Crystal record: K2Fe2ZnO4 (C2/c)

The starting structure is that of K2Zn3O4 (C2/c), with the Zn on one of its sites replaced by Fe.

VASP relaxed the atoms and the lattice in PBE+U, with PBE PAW potentials (O, K_sv, Fe_pv, Zn), a 520 eV cutoff, Gaussian smearing of 0.05 eV, U = 5.3 eV on Fe d and 4×4×4 k-points along the computed cell's own vectors. r2SCAN was run once at that geometry, with no U, from the same starting spins. The spins are collinear and spin–orbit coupling is left out, so no moment has an orbital part. An atom's moment is the part within a sphere round it, so the atoms' moments needn't add up to the cell's. In a test, such moments on V to Ni lay typically 0.2 to 0.4 μB from measured ordered moments. In a test, a search of spin orders like the one below ended with antiparallel spins for three in four known antiferromagnets, and with parallel ones for seven in eight ferromagnets.

Computing times, on virtual CPUs of a shared server
Method | k-points | Work | Runs | Total CPU time
PBE+U (VASP) | 4×4×4 | 1 cell of 18 atoms, relaxed | 8 | 9 h
r2SCAN (VASP) | 4×4×4 | 1 cell of 18 atoms, fixed geometry | 1 | 2.2 h
A total includes any relaxation, mostly from another method's geometry, and further runs for band edges, spin states, other properties or references, whose cells and meshes can differ.

The PBE+U formation energy is against the pure elements, each relaxed by the same method but with no U on Fe. It includes the fitted corrections of Wang et al. (2021) that the Materials Project uses: −0.687 eV for each O and −2.256 eV for each Fe. In a test on known compounds, such values lay typically 0.05 eV per atom from measured enthalpies, and over 0.18 in one case of ten. It doesn't show whether the crystal is stable against other compounds.

Net spin moment of the 18-atom cell: PBE+U gives 0.00 μB, r2SCAN gives 0.00 μB
Formation energy: PBE+U gives −1.556 eV/atom
Volume: PBE+U gives 15.73 Å³ per atom

In PBE+U the state given has antiparallel spins that cancel, and a gap at the computed k-points. Its spins started with sizes of 5 μB on Fe. The crystal was first relaxed from a start with parallel spins, and two other patterns of signs were then tried at that geometry. The lower lay 28 meV per atom of Fe below the first state, so it was relaxed in its turn and is the one given. The first had parallel spins, with a net moment of 16.00 μB for this cell. An order that wasn't tried may lie lower. The relaxation kept the symmetry of the atoms and their starting spins. Any distortions of under 0.02 Å were then averaged out.

The crystal is monoclinic (C2/c). Its 18-atom cell in JSON:
{"lattice_angstrom": [[7.5715, -3.3141, 0.013], [7.5715, 3.3141, 0.013], [-1.2924, 0.0, 5.6382]], "species": ["O", "O", "O", "O", "O", "O", "O", "O", "K", "K", "K", "K", "Fe", "Fe", "Fe", "Fe", "Zn", "Zn"], "fractional": [[0.7329, 0.3812, 0.0418], [0.6188, 0.2671, 0.4582], [0.2671, 0.6188, 0.9582], [0.3812, 0.7329, 0.5418], [0.3813, 0.134, 0.7111], [0.866, 0.6187, 0.7889], [0.6187, 0.866, 0.2889], [0.134, 0.3813, 0.2111], [0.9923, 0.2458, 0.493], [0.7542, 0.0077, 0.007], [0.0077, 0.7542, 0.507], [0.2458, 0.9923, 0.993], [0.203, 0.4175, 0.9044], [0.5825, 0.797, 0.5956], [0.797, 0.5825, 0.0956], [0.4175, 0.203, 0.4044], [0.5164, 0.4836, 0.75], [0.4836, 0.5164, 0.25]]}

Spin moments in μB, in the same order of atoms:
PBE+U: 0.03 −0.03 0.03 −0.03 0.00 0.00 0.00 0.00 0.00 0.00 0.00 0.00 3.65 −3.65 3.65 −3.65 0.00 0.00
r2SCAN: 0.08 −0.08 0.08 −0.08 −0.01 0.01 −0.01 0.01 0.00 0.00 0.00 0.00 3.48 −3.48 3.48 −3.48 0.00 0.00